Relaxed structures: InGaN2

Hydrostatic pressure was applied to InGaN2. The atoms and the lattice relaxed at each pressure.

InGaN2 (R-3m), relaxed in r2SCAN (VASP):
{"group": "R-3m", "cell": {"a": 3.143, "c": 15.476}, "sites": [["Ga", "3a", 0, 0, 0], ["In", "3b", 0, 0, 0.5], ["N", "6c", 0, 0, 0.2578]]}

InGaN2 (R-3m), relaxed in LAK (VASP):
{"group": "R-3m", "cell": {"a": 3.168, "c": 15.577}, "sites": [["Ga", "3a", 0, 0, 0], ["In", "3b", 0, 0, 0.5], ["N", "6c", 0, 0, 0.2578]]}

InGaN2 (R-3m), relaxed in vdW-DF-C09 (SIESTA):
{"group": "R-3m", "cell": {"a": 3.162, "c": 15.579}, "sites": [["Ga", "3a", 0, 0, 0], ["In", "3b", 0, 0, 0.5], ["N", "6c", 0, 0, 0.2581]]}

InGaN2 (R-3m), at 1.5 GPa, relaxed in r2SCAN (VASP):
{"group": "R-3m", "cell": {"a": 3.136, "c": 15.442}, "sites": [["Ga", "3a", 0, 0, 0], ["In", "3b", 0, 0, 0.5], ["N", "6c", 0, 0, 0.2578]]}

InGaN2 (R-3m), at 1.5 GPa, relaxed in PBEsol (VASP):
{"group": "R-3m", "cell": {"a": 3.13, "c": 15.415}, "sites": [["Ga", "3a", 0, 0, 0], ["In", "3b", 0, 0, 0.5], ["N", "6c", 0, 0, 0.258]]}

InGaN2 (R-3m), at 1.5 GPa, relaxed in LAK (VASP):
{"group": "R-3m", "cell": {"a": 3.16, "c": 15.537}, "sites": [["Ga", "3a", 0, 0, 0], ["In", "3b", 0, 0, 0.5], ["N", "6c", 0, 0, 0.2578]]}

InGaN2 (R-3m), at 1.5 GPa, relaxed in vdW-DF-C09 (SIESTA):
{"group": "R-3m", "cell": {"a": 3.154, "c": 15.54}, "sites": [["Ga", "3a", 0, 0, 0], ["In", "3b", 0, 0, 0.5], ["N", "6c", 0, 0, 0.2581]]}

InGaN2 (R-3m), at 3 GPa, relaxed in r2SCAN (VASP):
{"group": "R-3m", "cell": {"a": 3.128, "c": 15.408}, "sites": [["Ga", "3a", 0, 0, 0], ["In", "3b", 0, 0, 0.5], ["N", "6c", 0, 0, 0.2578]]}

InGaN2 (R-3m), at 3 GPa, relaxed in PBEsol (VASP):
{"group": "R-3m", "cell": {"a": 3.123, "c": 15.38}, "sites": [["Ga", "3a", 0, 0, 0], ["In", "3b", 0, 0, 0.5], ["N", "6c", 0, 0, 0.258]]}

InGaN2 (R-3m), at 3 GPa, relaxed in LAK (VASP):
{"group": "R-3m", "cell": {"a": 3.153, "c": 15.502}, "sites": [["Ga", "3a", 0, 0, 0], ["In", "3b", 0, 0, 0.5], ["N", "6c", 0, 0, 0.2579]]}

InGaN2 (R-3m), at 3 GPa, relaxed in vdW-DF-C09 (SIESTA):
{"group": "R-3m", "cell": {"a": 3.146, "c": 15.503}, "sites": [["Ga", "3a", 0, 0, 0], ["In", "3b", 0, 0, 0.5], ["N", "6c", 0, 0, 0.2581]]}

InGaN2 (R-3m), at 6 GPa, relaxed in r2SCAN (VASP):
{"group": "R-3m", "cell": {"a": 3.115, "c": 15.341}, "sites": [["Ga", "3a", 0, 0, 0], ["In", "3b", 0, 0, 0.5], ["N", "6c", 0, 0, 0.2579]]}

InGaN2 (R-3m), at 6 GPa, relaxed in PBEsol (VASP):
{"group": "R-3m", "cell": {"a": 3.108, "c": 15.312}, "sites": [["Ga", "3a", 0, 0, 0], ["In", "3b", 0, 0, 0.5], ["N", "6c", 0, 0, 0.2581]]}

InGaN2 (R-3m), at 6 GPa, relaxed in LDA (GPAW):
{"group": "R-3m", "cell": {"a": 3.086, "c": 15.188}, "sites": [["Ga", "3a", 0, 0, 0], ["In", "3b", 0, 0, 0.5], ["N", "6c", 0, 0, 0.2572]]}

InGaN2 (R-3m), at 6 GPa, relaxed in LAK (VASP):
{"group": "R-3m", "cell": {"a": 3.139, "c": 15.436}, "sites": [["Ga", "3a", 0, 0, 0], ["In", "3b", 0, 0, 0.5], ["N", "6c", 0, 0, 0.2579]]}

InGaN2 (R-3m), at 6 GPa, relaxed in vdW-DF-C09 (SIESTA):
{"group": "R-3m", "cell": {"a": 3.132, "c": 15.43}, "sites": [["Ga", "3a", 0, 0, 0], ["In", "3b", 0, 0, 0.5], ["N", "6c", 0, 0, 0.2581]]}
